Hf2ZrN4 (Fd-3m)

Hf2ZrN4 was built from Hf3N4 (Fd-3m) by replacing 33.3% of the Hf by Zr in an ordered pattern.

We optimised the atoms and lattice with plane-wave PBEsol in VASP, keeping the symmetry. We then ran the hybrid HSE06@PBE (GPAW) on the result. For comparison we relaxed it with the machine-learned potential PET-MAD-S 1.6.

Computing times, on virtual CPUs of a shared server
Method | k-points | One run
PBEsol (VASP) | 5×5×5 | not given
HSE06@PBE (GPAW) | 3×3×3 | 6.9 min on 4 CPUs
PET-MAD-S 1.6 | n/a | under 1 s on 1 CPU
One run is the wall time to compute the 14-atom cell from scratch, at fixed geometry with those k-points, plus any analysis of its bands, orbitals and charges, which differs between methods.

The HSE06@PBE k-mesh misses a band edge, which was reached by a step of 0.13 eV along the PBEsol bands.

The crystal is cubic (Fd-3m). Its primitive cell in extended XYZ format, in Å:
14
Lattice="0 4.5077 4.5077 4.5077 0 4.5077 4.5077 4.5077 0" pbc="T T T"
N 5.713 5.713 3.303
N 5.713 3.303 5.713
N 3.303 5.713 5.713
N 3.303 3.303 3.303
N 7.967 7.967 7.967
N 7.967 5.557 5.557
N 5.557 5.557 7.967
N 5.557 7.967 5.557
Hf 3.381 3.381 1.127
Hf 1.127 1.127 1.127
Hf 3.381 1.127 3.381
Hf 1.127 3.381 3.381
Zr 6.762 6.762 6.762
Zr 4.508 4.508 4.508

At 0 K, PET-MAD-S 1.6 finds no imaginary vibration at the zone centre. Its PBEsol energy of mixing from Hf3N4 and Zr3N4 in the Fd-3m structure is −15 meV/atom.

Property | Method and value
Band gap (eV) | PBEsol gives 0.67, HSE06@PBE gives 1.90
Formation energy (eV/atom) | PBEsol gives −1.764, PET-MAD-S 1.6 gives −1.918
Volume per atom (Å³) | PBEsol gives 13.08, PET-MAD-S 1.6 gives 13.21
Bulk modulus (GPa) | PET-MAD-S 1.6 gives 224
Harmonic-mean electron mass (m_e) | PBEsol gives 0.250
Harmonic-mean hole mass (m_e) | PBEsol gives 0.60

In PBEsol the gap is indirect; the valence edge is mainly N p; the conduction edge is mainly Hf d and Zr d.